Monoclinic TiMoSeTe3 from first principles

The starting structure is that of MoTe2 (P6_3/mmc), with 1/2 of the Mo replaced by Ti and 1/4 of the Te replaced by Se in one ordered arrangement.

Method
We optimised the atoms and lattice with plane-wave r2SCAN+rVV10 in our DFT code, keeping the symmetry. We then ran the hybrid HSE06 (our DFT code) and TM (VASP) on the result. For comparison we relaxed it with rVV10 (our DFT code).

Computing times, on virtual CPUs of a shared AMD EPYC server
Method | k-points | One run
r2SCAN+rVV10 (our DFT code) | 9×5×9 | 4 min on 2 CPUs
r2SCAN+rVV10 (VASP) | 9×5×9 | not given
rVV10 (our DFT code) | 9×5×9 | 2.3 min on 2 CPUs
TM (VASP) | 9×5×9 | not given
r2SCAN (our DFT code) | 9×5×9 | 2.3 min on 6 CPUs
HSE06 (our DFT code) | 9×5×9 | 3.7 min on 16 CPUs
One run is the wall time to compute the 12-atom cell from scratch, at fixed geometry with those k-points, plus any analysis of its bands, orbitals and charges, which differs between methods.

HSE06 tends to make a metal's bands too wide and its moments too large, so a GGA is often nearer to measurement. TM is Tao and Mo's meta-GGA, which comes from an expansion of the density matrix. The density of states is a broadened average over interpolated bands, and can be 20% or more from the value at the Fermi level itself.

Structure
Monoclinic, C2/m (No. 12), with a = 26.819 Å, b = 3.560 Å, c = 6.249 Å, β = 94.3°
Ti 4i (0.1173, 0, 0.517)
Se 4i (0.5588, 0, 0.358)
Mo 4i (0.6169, 0, 0.057)
Te 4i (0.8177, 0, 0.103), 4i (0.0529, 0, 0.857), 4i (0.3113, 0, 0.606)

Properties
Formation energy (eV/atom): r2SCAN+rVV10 gives −0.586, rVV10 gives −0.433
Volume per atom (Å³): r2SCAN+rVV10 gives 24.79, rVV10 gives 25.67
Density of states within 0.4 eV of E_F (states/eV per atom): r2SCAN+rVV10 gives 0.59, HSE06 gives 0.37, rVV10 gives 0.71, TM gives 0.66

It has no band gap in r2SCAN+rVV10, and the states at the Fermi level are mainly Mo d, Te p and Ti d. It has none in HSE06 either.